Relaxed structures: Ag2HgGeS2Se2

In Ag2HgGeS2Se2, a fraction x of the S atoms was replaced by Te. Every composition used one cell of 8 atoms with 2 of these sites, and the atoms and the lattice relaxed.

Ag2HgGeS2Se2 (C2), relaxed in MS1 (VASP):
{"group": "C2", "cell": {"a": 13.137, "b": 5.787, "c": 5.787, "beta": 115.66}, "sites": [["Ag", "4c", 0.247, 0.02, 0.2854], ["Ge", "2b", 0, 0.9805, 0.5], ["Hg", "2a", 0, 0.4634, 0], ["S", "4c", 0.1102, 0.77, 0.3748], ["Se", "4c", 0.1276, 0.2225, 0.8399]]}

Ag2HgGeTeSSe2 (P1), relaxed in r2SCAN (our DFT code):
8
Lattice="6.746 -3.0568 -0.0441 6.6921 2.9356 -0.033 -2.688 0.0342 5.3582" pbc="T T T"
Hg 6.646 -0.29 0.218
Se 4.509 -1.807 0.773
Ag 2.878 0.274 1.203
Te 7.364 1.666 2.046
Ge 11.909 -0.151 2.662
S 3.536 1.511 3.285
Ag 8.252 -0.242 3.835
Se 5.971 -1.574 4.384

Ag2HgGeTeSSe2 (P1), relaxed in PBEsol (our DFT code):
8
Lattice="6.6889 -3.0557 -0.0648 6.6132 2.8848 -0.0099 -2.66 0.0832 5.2987" pbc="T T T"
Hg 6.572 -0.162 0.051
Se 4.511 -1.759 0.708
Ag 2.844 0.173 1.238
Te 7.294 1.582 2.079
Ge 11.826 -0.15 2.633
S 3.434 1.517 3.225
Ag 8.145 -0.288 3.873
Se 5.927 -1.576 4.399

Ag2HgGeTeSSe2 (P1), relaxed in MS1 (VASP) (doubtful: this method may have relaxed the cell to another structure than the given one):
8
Lattice="6.5891 -3.0569 -0.0335 6.5859 3.0472 -0.1837 -2.6919 -0.1324 5.4685" pbc="T T T"
Hg 6.569 -0.497 0.327
Se 4.363 -1.821 0.834
Ag 2.658 0.317 1.189
Te 7.249 1.668 1.881
Ge 11.639 -0.143 2.55
S 3.458 1.55 3.222
Ag 8.049 -0.105 3.75
Se 5.88 -1.666 4.414
